Relaxed structures: Mg2LaPd2

In Mg2LaPd2, a fraction x of the Mg atoms was replaced by Li. Every composition used one cell of 10 atoms with 4 of these sites, and the atoms and the lattice relaxed.

Mg2LaPd2 (Fmmm), relaxed in r2SCAN (our DFT code):
{"group": "Fmmm", "cell": {"a": 5.876, "b": 5.899, "c": 12.406}, "sites": [["La", "4a", 0, 0, 0], ["Mg", "8f", 0.25, 0.25, 0.25], ["Pd", "8i", 0, 0, 0.3902]]}

Mg2LaPd2 (Fmmm), relaxed in PBEsol (our DFT code):
{"group": "Fmmm", "cell": {"a": 5.806, "b": 5.828, "c": 12.389}, "sites": [["La", "4a", 0, 0, 0], ["Mg", "8f", 0.25, 0.25, 0.25], ["Pd", "8i", 0, 0, 0.3916]]}

Mg2LaPd2 (Fmmm), relaxed in LDA (VASP):
{"group": "Fmmm", "cell": {"a": 5.742, "b": 5.767, "c": 12.266}, "sites": [["La", "4a", 0, 0, 0], ["Mg", "8f", 0.25, 0.25, 0.25], ["Pd", "8i", 0, 0, 0.3914]]}

Mg2LaPd2 (Fmmm), relaxed in SOGGA (VASP):
{"group": "Fmmm", "cell": {"a": 5.782, "b": 5.803, "c": 12.396}, "sites": [["La", "4a", 0, 0, 0], ["Mg", "8f", 0.25, 0.25, 0.25], ["Pd", "8i", 0, 0, 0.3925]]}

Mg2LaPd2 (Fmmm), relaxed in r2SCAN+SOC (our DFT code):
{"group": "Fmmm", "cell": {"a": 5.875, "b": 5.895, "c": 12.409}, "sites": [["La", "4a", 0, 0, 0], ["Mg", "8f", 0.25, 0.25, 0.25], ["Pd", "8i", 0, 0, 0.3902]]}

Mg2LaPd2 (Fmmm), relaxed in HSE03 (our DFT code):
{"group": "Fmmm", "cell": {"a": 5.893, "b": 5.905, "c": 12.461}, "sites": [["La", "4a", 0, 0, 0], ["Mg", "8f", 0.25, 0.25, 0.25], ["Pd", "8i", 0, 0, 0.3896]]}

Mg2LaPd2 (Fmmm), relaxed in HSE06 (our DFT code):
{"group": "Fmmm", "cell": {"a": 5.887, "b": 5.9, "c": 12.468}, "sites": [["La", "4a", 0, 0, 0], ["Mg", "8f", 0.25, 0.25, 0.25], ["Pd", "8i", 0, 0, 0.3896]]}

Mg2LaPd2 (Fmmm), relaxed in optB88-vdW (SIESTA):
{"group": "Fmmm", "cell": {"a": 5.9, "b": 5.91, "c": 12.407}, "sites": [["La", "4a", 0, 0, 0], ["Mg", "8f", 0.25, 0.25, 0.25], ["Pd", "8i", 0, 0, 0.3898]]}

LiMg3La2Pd4 (C222), relaxed in PBEsol (our DFT code):
{"group": "C222", "cell": {"a": 5.713, "b": 12.541, "c": 5.704}, "sites": [["La", "4k", 0.25, 0.25, 0.7476], ["Li", "2b", 0, 0.5, 0], ["Mg", "2a", 0, 0, 0], ["Mg", "2c", 0, 0.5, 0.5], ["Mg", "2d", 0, 0, 0.5], ["Pd", "8l", 0.2494, 0.1429, 0.2498]]}

LiMg3La2Pd4 (C222), relaxed in r2SCAN+SOC (our DFT code):
{"group": "C222", "cell": {"a": 5.788, "b": 12.539, "c": 5.786}, "sites": [["La", "4k", 0.25, 0.25, 0.7479], ["Li", "2b", 0, 0.5, 0], ["Mg", "2a", 0, 0, 0], ["Mg", "2c", 0, 0.5, 0.5], ["Mg", "2d", 0, 0, 0.5], ["Pd", "8l", 0.2485, 0.1417, 0.2507]]}

LiMg3La2Pd4 (C222), relaxed in optB88-vdW (SIESTA):
{"group": "C222", "cell": {"a": 5.815, "b": 12.533, "c": 5.807}, "sites": [["La", "4k", 0.25, 0.25, 0.7479], ["Li", "2b", 0, 0.5, 0], ["Mg", "2a", 0, 0, 0], ["Mg", "2c", 0, 0.5, 0.5], ["Mg", "2d", 0, 0, 0.5], ["Pd", "8l", 0.2495, 0.1409, 0.2499]]}

LiMgLaPd2 (F222), relaxed in r2SCAN (our DFT code):
{"group": "F222", "cell": {"a": 5.67, "b": 5.676, "c": 12.697}, "sites": [["La", "4a", 0, 0, 0], ["Li", "4c", 0.25, 0.25, 0.25], ["Mg", "4d", 0.25, 0.25, 0.75], ["Pd", "8g", 0, 0, 0.3926]]}

LiMgLaPd2 (F222), relaxed in PBEsol (our DFT code):
{"group": "F222", "cell": {"a": 5.579, "b": 5.582, "c": 12.739}, "sites": [["La", "4a", 0, 0, 0], ["Li", "4c", 0.25, 0.25, 0.25], ["Mg", "4d", 0.25, 0.25, 0.75], ["Pd", "8g", 0, 0, 0.394]]}

LiMgLaPd2 (F222), relaxed in LDA (VASP):
{"group": "F222", "cell": {"a": 5.512, "b": 5.516, "c": 12.624}, "sites": [["La", "4a", 0, 0, 0], ["Li", "4c", 0.25, 0.25, 0.25], ["Mg", "4d", 0.25, 0.25, 0.75], ["Pd", "8g", 0, 0, 0.3938]]}

LiMgLaPd2 (F222), relaxed in SOGGA (VASP):
{"group": "F222", "cell": {"a": 5.543, "b": 5.546, "c": 12.773}, "sites": [["La", "4a", 0, 0, 0], ["Li", "4c", 0.25, 0.25, 0.25], ["Mg", "4d", 0.25, 0.25, 0.75], ["Pd", "8g", 0, 0, 0.3949]]}

LiMgLaPd2 (F222), relaxed in r2SCAN+SOC (our DFT code):
{"group": "F222", "cell": {"a": 5.668, "b": 5.673, "c": 12.703}, "sites": [["La", "4a", 0, 0, 0], ["Li", "4c", 0.25, 0.25, 0.25], ["Mg", "4d", 0.25, 0.25, 0.75], ["Pd", "8g", 0, 0, 0.3928]]}

LiMgLaPd2 (F222), relaxed in HSE03 (our DFT code):
{"group": "F222", "cell": {"a": 5.681, "b": 5.686, "c": 12.75}, "sites": [["La", "4a", 0, 0, 0], ["Li", "4c", 0.25, 0.25, 0.25], ["Mg", "4d", 0.25, 0.25, 0.75], ["Pd", "8g", 0, 0, 0.3922]]}

LiMgLaPd2 (F222), relaxed in HSE06 (our DFT code):
{"group": "F222", "cell": {"a": 5.676, "b": 5.682, "c": 12.756}, "sites": [["La", "4a", 0, 0, 0], ["Li", "4c", 0.25, 0.25, 0.25], ["Mg", "4d", 0.25, 0.25, 0.75], ["Pd", "8g", 0, 0, 0.3922]]}

LiMgLaPd2 (F222), relaxed in optB88-vdW (SIESTA):
{"group": "F222", "cell": {"a": 5.699, "b": 5.703, "c": 12.691}, "sites": [["La", "4a", 0, 0, 0], ["Li", "4c", 0.25, 0.25, 0.25], ["Mg", "4d", 0.25, 0.25, 0.75], ["Pd", "8g", 0, 0, 0.3918]]}

Li3MgLa2Pd4 (C222), relaxed in PBEsol (our DFT code):
{"group": "C222", "cell": {"a": 5.527, "b": 12.733, "c": 5.528}, "sites": [["La", "4k", 0.25, 0.25, 0.7534], ["Li", "2b", 0, 0.5, 0], ["Li", "2c", 0, 0.5, 0.5], ["Li", "2d", 0, 0, 0.5], ["Mg", "2a", 0, 0, 0], ["Pd", "8l", 0.2487, 0.1439, 0.2528]]}

Li3MgLa2Pd4 (C222), relaxed in r2SCAN+SOC (our DFT code):
{"group": "C222", "cell": {"a": 5.609, "b": 12.756, "c": 5.61}, "sites": [["La", "4k", 0.25, 0.25, 0.7471], ["Li", "2a", 0, 0, 0], ["Li", "2b", 0, 0.5, 0], ["Li", "2d", 0, 0, 0.5], ["Mg", "2c", 0, 0.5, 0.5], ["Pd", "8l", 0.2471, 0.3568, 0.2494]]}

Li3MgLa2Pd4 (C222), relaxed in optB88-vdW (SIESTA):
{"group": "C222", "cell": {"a": 5.636, "b": 12.711, "c": 5.637}, "sites": [["La", "4k", 0.25, 0.25, 0.7467], ["Li", "2a", 0, 0, 0], ["Li", "2b", 0, 0.5, 0], ["Li", "2d", 0, 0, 0.5], ["Mg", "2c", 0, 0.5, 0.5], ["Pd", "8l", 0.2491, 0.3582, 0.2473]]}

Li2LaPd2 (Fmmm), relaxed in r2SCAN (our DFT code):
{"group": "Fmmm", "cell": {"a": 5.56, "b": 5.58, "c": 12.643}, "sites": [["La", "4a", 0, 0, 0], ["Li", "8f", 0.25, 0.25, 0.25], ["Pd", "8i", 0, 0, 0.3922]]}

Li2LaPd2 (Fmmm), relaxed in PBEsol (our DFT code):
{"group": "Fmmm", "cell": {"a": 5.472, "b": 5.489, "c": 12.648}, "sites": [["La", "4a", 0, 0, 0], ["Li", "8f", 0.25, 0.25, 0.25], ["Pd", "8i", 0, 0, 0.3929]]}

Li2LaPd2 (Fmmm), relaxed in SOGGA (VASP):
{"group": "Fmmm", "cell": {"a": 5.443, "b": 5.458, "c": 12.641}, "sites": [["La", "4a", 0, 0, 0], ["Li", "8f", 0.25, 0.25, 0.25], ["Pd", "8i", 0, 0, 0.3934]]}

Li2LaPd2 (Fmmm), relaxed in r2SCAN+SOC (our DFT code):
{"group": "Fmmm", "cell": {"a": 5.563, "b": 5.581, "c": 12.63}, "sites": [["La", "4a", 0, 0, 0], ["Li", "8f", 0.25, 0.25, 0.25], ["Pd", "8i", 0, 0, 0.3922]]}

Li2LaPd2 (Fmmm), relaxed in HSE06 (our DFT code):
{"group": "Fmmm", "cell": {"a": 5.607, "b": 5.628, "c": 12.498}, "sites": [["La", "4a", 0, 0, 0], ["Li", "8f", 0.25, 0.25, 0.25], ["Pd", "8i", 0, 0, 0.3908]]}

Li2LaPd2 (Fmmm), relaxed in optB88-vdW (SIESTA):
{"group": "Fmmm", "cell": {"a": 5.605, "b": 5.623, "c": 12.459}, "sites": [["La", "4a", 0, 0, 0], ["Li", "8f", 0.25, 0.25, 0.25], ["Pd", "8i", 0, 0, 0.39]]}
